Relaxed structures: AuAgBr2

In AuAgBr2, every Au atom was replaced by In or Hg. Each began in the structure of AuAgBr2, and the atoms and the lattice relaxed within its symmetry.

AuAgBr2 (R3m), unstable to distortion according to a learned potential, relaxed in PBEsol (GPAW) (doubtful):
{"group": "R3m", "cell": {"a": 4.407, "c": 20.541}, "sites": [["Ag", "3a", 0, 0, 0.8729], ["Au", "3a", 0, 0, 0.3679], ["Br", "3a", 0, 0, 0.0056], ["Br", "3a", 0, 0, 0.5036]]}

InAgBr2 (R3m), held on the lattice of AuAgBr2, relaxed in PBEsol (GPAW):
{"group": "R3m", "cell": {"a": 4.408, "c": 20.535}, "sites": [["Ag", "3a", 0, 0, 0.8355], ["Br", "3a", 0, 0, 0.5395], ["Br", "3a", 0, 0, 0.9851], ["In", "3a", 0, 0, 0.3898]]}
